Relaxed structures: Au

Biaxial strain was applied to pure Au in the (001) plane. Positive strain is tensile. The atoms and the rest of the lattice relaxed, so that the only stress is the imposed one.

Au (Fm-3m), -0.75% biaxial strain in the (001) plane, relaxed in PBEsol (VASP):
{"group": "I4/mmm", "cell": {"a": 2.865, "c": 4.136}, "sites": [["Au", "2a", 0, 0, 0]]}

Au (Fm-3m), -1.5% biaxial strain in the (001) plane, relaxed in PBEsol (VASP):
{"group": "I4/mmm", "cell": {"a": 2.843, "c": 4.191}, "sites": [["Au", "2a", 0, 0, 0]]}

Au (Fm-3m), -2.25% biaxial strain in the (001) plane, relaxed in PBEsol (VASP):
{"group": "I4/mmm", "cell": {"a": 2.821, "c": 4.245}, "sites": [["Au", "2a", 0, 0, 0]]}

Au (Fm-3m), -2.25% biaxial strain in the (001) plane, other dimensions held, relaxed in PBEsol (VASP):
{"group": "I4/mmm", "cell": {"a": 2.821, "c": 4.082}, "sites": [["Au", "2a", 0, 0, 0]]}
